NbCo2B2 (I4/mmm)

The starting structure is a calculated one from the Open Quantum Materials Database.

How was it computed?
Our DFT code relaxed the cell in r2SCAN, with our DFT code's soft PAW datasets, plane waves to 500 eV, Gaussian smearing of 0.1 eV. A copy was also relaxed with PBEsol (our DFT code).

Computing times, on virtual CPUs of a shared AMD EPYC server
Method | k-points | One run
r2SCAN (our DFT code) | 12×12×12 | 41 s on 1 CPU
PBEsol (our DFT code) | 12×12×12 | 23 s on 1 CPU
MS0 (VASP) | 12×12×12 | not given
r2SCAN+rVV10 (our DFT code) | 12×12×12 | 21 s on 1 CPU
HSE06 (our DFT code) | 10×10×10 | 38 s on 4 CPUs
PBEsol+DMFT (w2dynamics) | 18×18×18 | not given
One run is the wall time to compute the 5-atom cell from scratch, at fixed geometry with those k-points, plus any analysis of its bands, orbitals and charges, which differs between methods. DMFT's k-points and times are for primitive cells, which can have fewer atoms, and one run covers its bands and all the iterations of its loop.

The properties listed below are for a state with no moment on Co. The plasma energy is the unscreened one, from the bands' slopes on the Fermi surface, which was sampled on a fine grid of its own, and not on the k-mesh. It is not the plasmon's energy, which is shifted by transitions between bands. Among metals that have been measured, Drude fits to optical data mostly come within 10% of such values for simple and noble metals. They are up to about 40% lower for transition metals and their compounds, and lower still for strongly correlated ones. The mean over directions is a root mean square, and can be far from the value in any one direction: here the values in the basal plane and along c differ by a factor of up to 1.6. The resistivity is only the part that phonons cause in a perfect, ordered crystal, by the Boltzmann equation with harmonic phonons and no thermal expansion. In tests, half of 74 compounds measured 1.1 to 2 times r2SCAN's value, or 1.2 to 2.1 times PBEsol's, in part from their defects. A quarter measured more, carbides often several times as much, and a few about a third less than was computed. The mean over directions is the inverse of the mean conductivity, and is near a polycrystal's value.

What does the calculation predict?
Formation energy (eV/atom): r2SCAN gives −0.495, PBEsol gives −0.616
Volume per atom (Å³): r2SCAN gives 9.54, PBEsol gives 9.45
Resistivity from phonons at 300 K (mean over directions), in μΩ cm: r2SCAN gives 13.4, PBEsol gives 12.8
Drude plasma energy (mean over directions), in eV: r2SCAN gives 5.45, PBEsol gives 5.46

It has no band gap in r2SCAN, and the states at the Fermi level are mainly Co d. It has none in HSE06 either. Dynamical mean-field theory (PBEsol+DMFT in w2dynamics; U = 7.3 eV and J = 0.88 eV on Co d; U = 3 eV and J = 0.48 eV on Nb d) describes the paramagnet at 600 K. Such results depend on U and J. The paramagnet is a Fermi liquid. It has a mass enhancement of 1.2 and no large unscreened d moment.

What is known of its stability?
At 0 K, r2SCAN finds no imaginary vibration in a supercell of 320 atoms.

Where are the atoms?
The crystal is tetragonal (I4/mmm). Its primitive cell in POSCAR format:
NbCo2B2
1.0
0 -3.3627 0
-3.3627 0 0
1.6813 -1.6813 -4.2206
B Co Nb
2 2 1
Direct
0.3902 0.6098 0.2197
0.6098 0.3902 0.7803
0.75 0.75 0.5
0.25 0.25 0.5
0 0 0